Relaxed structures: TiRu

A uniaxial stress strained TiRu along [001]. Positive strain is tensile. The atoms and the rest of the lattice relaxed, so that the only stress is the imposed one.

TiRu (Pm-3m), +1% uniaxial strain along [001], relaxed in PBEsol (Quantum ESPRESSO):
{"group": "P4/mmm", "cell": {"a": 3.038, "c": 3.076}, "sites": [["Ru", "1a", 0, 0, 0], ["Ti", "1d", 0.5, 0.5, 0.5]]}

TiRu (Pm-3m), +1% uniaxial strain along [001], relaxed in PBE (VASP):
{"group": "P4/mmm", "cell": {"a": 3.072, "c": 3.11}, "sites": [["Ru", "1a", 0, 0, 0], ["Ti", "1d", 0.5, 0.5, 0.5]]}

TiRu (Pm-3m), +1% uniaxial strain along [001], relaxed in LDA (SIESTA):
{"group": "P4/mmm", "cell": {"a": 3.022, "c": 3.059}, "sites": [["Ru", "1a", 0, 0, 0], ["Ti", "1d", 0.5, 0.5, 0.5]]}

TiRu (Pm-3m), +2% uniaxial strain along [001], relaxed in PBEsol (Quantum ESPRESSO):
{"group": "P4/mmm", "cell": {"a": 3.03, "c": 3.106}, "sites": [["Ru", "1a", 0, 0, 0], ["Ti", "1d", 0.5, 0.5, 0.5]]}

TiRu (Pm-3m), +2% uniaxial strain along [001], relaxed in PBE (VASP):
{"group": "P4/mmm", "cell": {"a": 3.065, "c": 3.141}, "sites": [["Ru", "1a", 0, 0, 0], ["Ti", "1d", 0.5, 0.5, 0.5]]}

TiRu (Pm-3m), +2% uniaxial strain along [001], relaxed in LDA (SIESTA):
{"group": "P4/mmm", "cell": {"a": 3.015, "c": 3.09}, "sites": [["Ru", "1a", 0, 0, 0], ["Ti", "1d", 0.5, 0.5, 0.5]]}

TiRu (Pm-3m), +3% uniaxial strain along [001], relaxed in PBEsol (Quantum ESPRESSO):
{"group": "P4/mmm", "cell": {"a": 3.023, "c": 3.137}, "sites": [["Ru", "1a", 0, 0, 0], ["Ti", "1d", 0.5, 0.5, 0.5]]}

TiRu (Pm-3m), +3% uniaxial strain along [001], relaxed in PBE (VASP):
{"group": "P4/mmm", "cell": {"a": 3.058, "c": 3.172}, "sites": [["Ru", "1a", 0, 0, 0], ["Ti", "1d", 0.5, 0.5, 0.5]]}

TiRu (Pm-3m), +3% uniaxial strain along [001], relaxed in r2SCAN (VASP):
{"group": "P4/mmm", "cell": {"a": 3.05, "c": 3.162}, "sites": [["Ru", "1a", 0, 0, 0], ["Ti", "1d", 0.5, 0.5, 0.5]]}

TiRu (Pm-3m), +3% uniaxial strain along [001], relaxed in LDA (SIESTA):
{"group": "P4/mmm", "cell": {"a": 3.007, "c": 3.12}, "sites": [["Ru", "1a", 0, 0, 0], ["Ti", "1d", 0.5, 0.5, 0.5]]}

TiRu (Pm-3m), +3% uniaxial strain along [001], other dimensions held, relaxed in PBEsol (Quantum ESPRESSO):
{"group": "P4/mmm", "cell": {"a": 3.045, "c": 3.137}, "sites": [["Ru", "1a", 0, 0, 0], ["Ti", "1d", 0.5, 0.5, 0.5]]}

TiRu (Pm-3m), +3% uniaxial strain along [001], other dimensions held, relaxed in PBE (VASP):
{"group": "P4/mmm", "cell": {"a": 3.08, "c": 3.172}, "sites": [["Ru", "1a", 0, 0, 0], ["Ti", "1d", 0.5, 0.5, 0.5]]}

TiRu (Pm-3m), +3% uniaxial strain along [001], other dimensions held, relaxed in LDA (SIESTA):
{"group": "P4/mmm", "cell": {"a": 3.029, "c": 3.12}, "sites": [["Ru", "1a", 0, 0, 0], ["Ti", "1d", 0.5, 0.5, 0.5]]}
